Relaxed structures: Al5P3AsSb

In Al5P3AsSb, every As atom was replaced by N or Bi. Each began in the structure of Al5P3AsSb, and the atoms and the lattice relaxed within its symmetry.

Al5P3AsSb (R3m), relaxed in SOGGA (VASP):
{"group": "R3m", "cell": {"a": 3.975, "c": 48.999}, "sites": [["Al", "3a", 0, 0, 0.1993], ["Al", "3a", 0, 0, 0.4067], ["Al", "3a", 0, 0, 0.5957], ["Al", "3a", 0, 0, 0.8028], ["Al", "3a", 0, 0, 0.9961], ["As", "3a", 0, 0, 0.6458], ["P", "3a", 0, 0, 0.2476], ["P", "3a", 0, 0, 0.4548], ["P", "3a", 0, 0, 0.8511], ["Sb", "3a", 0, 0, 0.0501]]}

Al5P3AsSb (R3m), relaxed in r2SCAN+SOC (our DFT code):
{"group": "R3m", "cell": {"a": 3.995, "c": 49.117}, "sites": [["Al", "3a", 0, 0, 0.1994], ["Al", "3a", 0, 0, 0.4061], ["Al", "3a", 0, 0, 0.5961], ["Al", "3a", 0, 0, 0.8026], ["Al", "3a", 0, 0, 0.9964], ["As", "3a", 0, 0, 0.6462], ["P", "3a", 0, 0, 0.2478], ["P", "3a", 0, 0, 0.4543], ["P", "3a", 0, 0, 0.851], ["Sb", "3a", 0, 0, 0.0503]]}

Al5P3NSb (R3m), unstable to distortion according to a learned potential, relaxed in SOGGA (VASP):
{"group": "R3m", "cell": {"a": 3.772, "c": 47.682}, "sites": [["Al", "3a", 0, 0, 0.0139], ["Al", "3a", 0, 0, 0.1961], ["Al", "3a", 0, 0, 0.3948], ["Al", "3a", 0, 0, 0.5962], ["Al", "3a", 0, 0, 0.7958], ["N", "3a", 0, 0, 0.3551], ["P", "3a", 0, 0, 0.1469], ["P", "3a", 0, 0, 0.5472], ["P", "3a", 0, 0, 0.7465], ["Sb", "3a", 0, 0, 0.9576]]}

Al5P3NSb (R3m), unstable to distortion according to a learned potential, relaxed in r2SCAN+SOC (our DFT code):
{"group": "R3m", "cell": {"a": 3.806, "c": 47.638}, "sites": [["Al", "3a", 0, 0, 0.013], ["Al", "3a", 0, 0, 0.1964], ["Al", "3a", 0, 0, 0.395], ["Al", "3a", 0, 0, 0.5965], ["Al", "3a", 0, 0, 0.7961], ["N", "3a", 0, 0, 0.3554], ["P", "3a", 0, 0, 0.147], ["P", "3a", 0, 0, 0.5473], ["P", "3a", 0, 0, 0.7466], ["Sb", "3a", 0, 0, 0.9568]]}

Al5P3BiSb (R3m), relaxed in SOGGA (VASP):
{"group": "R3m", "cell": {"a": 4.049, "c": 50.294}, "sites": [["Al", "3a", 0, 0, 0.197], ["Al", "3a", 0, 0, 0.4099], ["Al", "3a", 0, 0, 0.5907], ["Al", "3a", 0, 0, 0.8034], ["Al", "3a", 0, 0, 0.9979], ["Bi", "3a", 0, 0, 0.3555], ["P", "3a", 0, 0, 0.15], ["P", "3a", 0, 0, 0.5439], ["P", "3a", 0, 0, 0.7561], ["Sb", "3a", 0, 0, 0.9457]]}

Al5P3BiSb (R3m), relaxed in r2SCAN+SOC (our DFT code):
{"group": "R3m", "cell": {"a": 4.079, "c": 50.442}, "sites": [["Al", "3a", 0, 0, 0.0018], ["Al", "3a", 0, 0, 0.197], ["Al", "3a", 0, 0, 0.4084], ["Al", "3a", 0, 0, 0.5913], ["Al", "3a", 0, 0, 0.8027], ["Bi", "3a", 0, 0, 0.6453], ["P", "3a", 0, 0, 0.2442], ["P", "3a", 0, 0, 0.4554], ["P", "3a", 0, 0, 0.8498], ["Sb", "3a", 0, 0, 0.0541]]}
